Relaxed structures: Fe4Co

In Fe4Co, a fraction x of the Fe atoms was replaced by Al. Every composition used one cell of 10 atoms with 8 of these sites, and the atoms and the lattice relaxed.

AlFe3Co (Cm), spin-polarized, relaxed in PBE:
{"group": "Cm", "cell": {"a": 9.019, "b": 2.892, "c": 6.36, "beta": 134.71}, "sites": [["Al", "2a", 0.0994, 0.5, 0.3971], ["Co", "2a", 0.4935, 0.5, 0.9862], ["Fe", "2a", 0.2056, 0, 0.8149], ["Fe", "2a", 0.2915, 0.5, 0.1974], ["Fe", "2a", 0.4099, 0, 0.6045]]}

Al2Fe2Co (C2/m), spin-polarized, relaxed in PBE:
{"group": "C2/m", "cell": {"a": 8.811, "b": 3.008, "c": 6.405, "beta": 133.07}, "sites": [["Al", "4i", 0.0833, 0.5, 0.7809], ["Co", "2a", 0, 0, 0], ["Fe", "4i", 0.2128, 0, 0.6091]]}

Al3FeCo (Cm), spin-polarized, relaxed in PBE:
{"group": "Cm", "cell": {"a": 8.874, "b": 3.065, "c": 6.437, "beta": 132.85}, "sites": [["Al", "2a", 0.0973, 0.5, 0.798], ["Al", "2a", 0.2837, 0.5, 0.3967], ["Al", "2a", 0.4166, 0, 0.2024], ["Co", "2a", 0.0086, 0, 0.9991], ["Fe", "2a", 0.1938, 0, 0.6038]]}

Al4Co (P-1), relaxed in PBE:
{"group": "P-1", "cell": {"a": 2.767, "b": 4.938, "c": 5.826, "alpha": 75.15, "beta": 76.51, "gamma": 73.76}, "sites": [["Al", "2i", 0.2384, 0.3373, 0.1883], ["Al", "2i", 0.434, 0.7729, 0.3624], ["Co", "1a", 0, 0, 0]]}
